Relaxed structures: YBiGa2O6

One point defect at a time was put into YBiGa2O6: Ga vacancy (site 1 of 2); O interstitial. The perfect cell has 30 atoms. Its lattice was held, and the atoms relaxed.

A neutral Ga vacancy (site 1 of 2) in YBiGa2O6 (R3), 30-atom cell, spin-polarized, relaxed in PBE (Quantum ESPRESSO):
29
Lattice="2.7598 4.7801 0 5.5196 0 0 0 0 -13.7919" pbc="T T T"
Bi 2.76 1.593 -13.099
O 5.108 1.52 -12.602
O 7.169 3.663 -12.602
O 4.282 4.377 -12.602
Ga 5.52 3.187 -11.748
Y 0 0 -10.889
O 6.531 1.942 -10.316
O 3.936 2.933 -10.316
O 6.092 4.685 -10.316
Ga 2.76 1.593 -9.361
Bi 5.52 3.187 -8.658
O 1.975 0.238 -8.069
O 4.326 1.592 -8.069
O 1.978 2.951 -8.069
Y 2.76 1.593 -6.3
O 6.21 1.632 -5.505
O 3.828 3.366 -5.505
O 6.521 4.562 -5.505
Ga 5.52 3.187 -4.608
Bi 0 0 -4.23
O 4.53 1.911 -3.216
O 7.119 2.968 -3.216
O 4.91 4.681 -3.216
Ga 2.76 1.593 -2.434
Y 5.52 3.187 -1.513
O 3.774 0.375 -1.005
O 1.198 1.324 -1.005
O 3.308 3.081 -1.005
Ga 0 0 -0.196

A neutral O interstitial in YBiGa2O6 (R3), 30-atom cell, relaxed in PBE (Quantum ESPRESSO):
31
Lattice="2.7598 4.7801 0 5.5196 0 0 0 0 -13.7919" pbc="T T T"
Bi 2.798 1.712 -13.235
O 5.189 1.722 -12.986
O 7.17 3.778 -12.651
O 4.231 4.57 -12.6
Ga 5.512 3.362 -11.849
O 4.053 2.322 -11.079
Y 5.346 0.206 -10.946
O 6.507 1.873 -10.158
O 5.929 4.569 -10.24
O 3.49 3.015 -9.895
Ga 2.569 1.398 -9.154
Bi 5.507 3.07 -8.418
O 4.218 1.094 -8.003
O 1.609 0.333 -7.833
O 2.194 2.97 -7.776
Ga 8.185 4.686 -7.014
Y 2.684 1.521 -6.072
O 5.97 1.458 -5.681
O 6.668 4.442 -5.654
O 3.759 3.494 -5.635
Ga 5.486 3.126 -4.765
Bi 2.745 4.708 -3.892
O 7.073 2.725 -3.497
O 5.105 4.657 -3.468
O 4.417 2.033 -3.395
Ga 2.766 1.527 -2.548
Y 5.537 3.152 -1.68
O 1.253 1.306 -1.253
O 3.823 0.354 -1.191
O 3.313 3.204 -1.16
Ga 5.568 0.087 -0.276
